Computed properties of K3MnO4 (I-42m)

The starting structure is Materials Project mp-19140.

Method
VASP relaxed the cell in HSE06, with PBE PAW potentials (O, K_sv, Mn_pv), a 520 eV cutoff, Gaussian smearing of 0.02 eV, 25% exact exchange screened at 0.2 1/Å, and energies, forces and stresses corrected to twice the k-points along each axis by r2SCAN's change. A copy was also relaxed with r2SCAN (VASP).

Computing times, on virtual CPUs of a shared AMD EPYC server
Method | k-points | One run
HSE06 (VASP) | 3×3×3 | 8.3 min on 16 CPUs
r2SCAN (VASP) | 6×6×6 | 4.7 min on 4 CPUs
TPSS (VASP) | 6×6×6 | 15 min on 2 CPUs
TM (VASP) | 6×6×6 | 50 min on 2 CPUs
DD-RSH-CAM (VASP) | 3×3×3 | 10 min on 16 CPUs
One run is the wall time to compute the 8-atom cell from scratch, at fixed geometry with those k-points, plus any analysis of its bands, orbitals and charges, which differs between methods. One run of DD-RSH-CAM (VASP) leaves out the run for its permittivity. Semilocal runs correct the energies, forces and stresses of HSE06 (VASP) for a coarse k-mesh, and a single run's time leaves them out.

A machine-learned potential finds that this structure, once disturbed, distorts and gains at least 36 meV per atom. The formation energy's elemental references include antiferromagnetic fcc Mn. The HSE06 k-mesh is coarse, which can put its gap about 0.05 eV off. Bulk K3MnO4 was computed with parallel spins. At its relaxed geometry under PBEsol, one antiparallel start ends within 15 meV per magnetic atom, so the true order is left open.

Structure
data_K3MnO4
_symmetry_space_group_name_H-M 'I-42m'
_symmetry_Int_Tables_number 121
_cell_length_a 6.528
_cell_length_b 6.528
_cell_length_c 7.015
_cell_angle_alpha 90
_cell_angle_beta 90
_cell_angle_gamma 90
loop_
_atom_site_label
_atom_site_fract_x
_atom_site_fract_y
_atom_site_fract_z
O1 0.1497 0.1497 0.3617
K1 0 0 0
K2 0 0.5 0.25
Mn1 0 0 0.5

Properties
Property | Method and value
Band gap (eV) | HSE06 gives 3.80, r2SCAN gives 2.00
Formation energy (eV/atom) | HSE06 gives −1.561, r2SCAN gives −1.851
Spin moment per atom (μB) | HSE06 gives 0.25, r2SCAN gives 0.25
Volume per atom (Å³) | HSE06 gives 18.68, r2SCAN gives 18.31

The hybrid DD-RSH-CAM in the program VASP disagrees on the band gap, giving 6.47 eV. PBEsol+DMFT in the program w2dynamics has no result, as its Monte Carlo chains stayed in different states.

Stability
At 0 K, the machine-learned potential SevenNet-0+D3(BJ) finds it unstable, with imaginary vibration at the zone centre (down to 56i cm⁻¹).